Relaxed structures: Ta3ZnC2

In Ta3ZnC2, one Ta atom in 24 (6-fold site) was replaced by Ti or Zr. All runs used one cell of 48 atoms, in which the atoms and the lattice relaxed.

Ta3ZnC2 (P63/mmc), relaxed in r2SCAN:
{"group": "P6_3/mmc", "cell": {"a": 3.142, "c": 18.573}, "sites": [["C", "4f", "1/3", "2/3", 0.5713], ["Ta", "2a", 0, 0, 0], ["Ta", "4f", "1/3", "2/3", 0.1333], ["Zn", "2b", 0, 0, 0.25]]}

Ta3ZnC2 (P63/mmc), relaxed in PBEsol:
{"group": "P6_3/mmc", "cell": {"a": 3.129, "c": 18.451}, "sites": [["C", "4f", "1/3", "2/3", 0.0713], ["Ta", "2a", 0, 0, 0], ["Ta", "4f", "1/3", "2/3", 0.6332], ["Zn", "2b", 0, 0, 0.25]]}

Ta3ZnC2 (P63/mmc), relaxed in r2SCAN+SOC:
{"group": "P6_3/mmc", "cell": {"a": 3.137, "c": 18.602}, "sites": [["C", "4f", "1/3", "2/3", 0.5712], ["Ta", "2a", 0, 0, 0], ["Ta", "4f", "1/3", "2/3", 0.1333], ["Zn", "2b", 0, 0, 0.25]]}

Ti substituting for Ta (6-fold site) in Ta3ZnC2 (P63/mmc), 1 in 24, relaxed in r2SCAN:
{"group": "P-3m1", "cell": {"a": 6.278, "c": 18.552}, "sites": [["C", "2d", "1/3", "2/3", 0.0714], ["C", "2d", "1/3", "2/3", 0.4286], ["C", "6i", 0.1659, 0.3317, 0.9293], ["C", "6i", 0.1668, 0.3336, 0.5715], ["Ta", "1b", 0, 0, 0.5], ["Ta", "2d", "1/3", "2/3", 0.6337], ["Ta", "2d", "1/3", "2/3", 0.8668], ["Ta", "3e", 0, 0.5, 0], ["Ta", "3f", 0, 0.5, 0.5], ["Ta", "6i", 0.1659, 0.3317, 0.1323], ["Ta", "6i", 0.1666, 0.3333, 0.3666], ["Ti", "1a", 0, 0, 0], ["Zn", "2c", 0, 0, 0.2497], ["Zn", "6i", 0.0017, 0.5008, 0.2494]]}

Ti substituting for Ta (6-fold site) in Ta3ZnC2 (P63/mmc), 1 in 24, relaxed in PBEsol:
{"group": "P-3m1", "cell": {"a": 6.253, "c": 18.43}, "sites": [["C", "2d", "1/3", "2/3", 0.0714], ["C", "2d", "1/3", "2/3", 0.4285], ["C", "6i", 0.1656, 0.3313, 0.9295], ["C", "6i", 0.1668, 0.3335, 0.5715], ["Ta", "1b", 0, 0, 0.5], ["Ta", "2d", "1/3", "2/3", 0.6336], ["Ta", "2d", "1/3", "2/3", 0.8671], ["Ta", "3e", 0, 0.5, 0], ["Ta", "3f", 0, 0.5, 0.5], ["Ta", "6i", 0.1659, 0.3317, 0.1323], ["Ta", "6i", 0.1667, 0.3333, 0.3666], ["Ti", "1a", 0, 0, 0], ["Zn", "2c", 0, 0, 0.2496], ["Zn", "6i", 0.0015, 0.5008, 0.2494]]}

Ti substituting for Ta (6-fold site) in Ta3ZnC2 (P63/mmc), 1 in 24, relaxed in r2SCAN+SOC:
{"group": "P-3m1", "cell": {"a": 6.273, "c": 18.567}, "sites": [["C", "2d", "1/3", "2/3", 0.0713], ["C", "2d", "1/3", "2/3", 0.4287], ["C", "6i", 0.1658, 0.3317, 0.9294], ["C", "6i", 0.1668, 0.3336, 0.5714], ["Ta", "1b", 0, 0, 0.5], ["Ta", "2d", "1/3", "2/3", 0.6338], ["Ta", "2d", "1/3", "2/3", 0.8669], ["Ta", "3e", 0, 0.5, 0], ["Ta", "3f", 0, 0.5, 0.5], ["Ta", "6i", 0.1659, 0.3318, 0.1322], ["Ta", "6i", 0.1666, 0.3333, 0.3665], ["Ti", "1a", 0, 0, 0], ["Zn", "2c", 0, 0, 0.2496], ["Zn", "6i", 0.0016, 0.5008, 0.2494]]}

Zr substituting for Ta (6-fold site) in Ta3ZnC2 (P63/mmc), 1 in 24, relaxed in r2SCAN:
{"group": "P-3m1", "cell": {"a": 6.301, "c": 18.583}, "sites": [["C", "2d", "1/3", "2/3", 0.0715], ["C", "2d", "1/3", "2/3", 0.4288], ["C", "6i", 0.167, 0.334, 0.5713], ["C", "6i", 0.1698, 0.3395, 0.9264], ["Ta", "1b", 0, 0, 0.5], ["Ta", "2d", "1/3", "2/3", 0.6333], ["Ta", "2d", "1/3", "2/3", 0.864], ["Ta", "3e", 0, 0.5, 0], ["Ta", "3f", 0, 0.5, 0.5], ["Ta", "6i", 0.1664, 0.3329, 0.3675], ["Ta", "6i", 0.1671, 0.3342, 0.1339], ["Zn", "2c", 0, 0, 0.2504], ["Zn", "6i", 0.0059, 0.5029, 0.2509], ["Zr", "1a", 0, 0, 0]]}

Zr substituting for Ta (6-fold site) in Ta3ZnC2 (P63/mmc), 1 in 24, relaxed in PBEsol:
{"group": "P-3m1", "cell": {"a": 6.271, "c": 18.468}, "sites": [["C", "2d", "1/3", "2/3", 0.0715], ["C", "2d", "1/3", "2/3", 0.4288], ["C", "6i", 0.167, 0.3339, 0.5713], ["C", "6i", 0.1696, 0.3392, 0.9265], ["Ta", "1b", 0, 0, 0.5], ["Ta", "2d", "1/3", "2/3", 0.6332], ["Ta", "2d", "1/3", "2/3", 0.8641], ["Ta", "3e", 0, 0.5, 0], ["Ta", "3f", 0, 0.5, 0.5], ["Ta", "6i", 0.1664, 0.3329, 0.3674], ["Ta", "6i", 0.1671, 0.3342, 0.1338], ["Zn", "2c", 0, 0, 0.2503], ["Zn", "6i", 0.0054, 0.5027, 0.2509], ["Zr", "1a", 0, 0, 0]]}

Zr substituting for Ta (6-fold site) in Ta3ZnC2 (P63/mmc), 1 in 24, relaxed in r2SCAN+SOC:
{"group": "P-3m1", "cell": {"a": 6.294, "c": 18.602}, "sites": [["C", "2d", "1/3", "2/3", 0.0714], ["C", "2d", "1/3", "2/3", 0.4289], ["C", "6i", 0.167, 0.334, 0.5712], ["C", "6i", 0.1698, 0.3395, 0.9264], ["Ta", "1b", 0, 0, 0.5], ["Ta", "2d", "1/3", "2/3", 0.6333], ["Ta", "2d", "1/3", "2/3", 0.8641], ["Ta", "3e", 0, 0.5, 0], ["Ta", "3f", 0, 0.5, 0.5], ["Ta", "6i", 0.1664, 0.3329, 0.3675], ["Ta", "6i", 0.1671, 0.3343, 0.1337], ["Zn", "2c", 0, 0, 0.2504], ["Zn", "6i", 0.006, 0.503, 0.2508], ["Zr", "1a", 0, 0, 0]]}
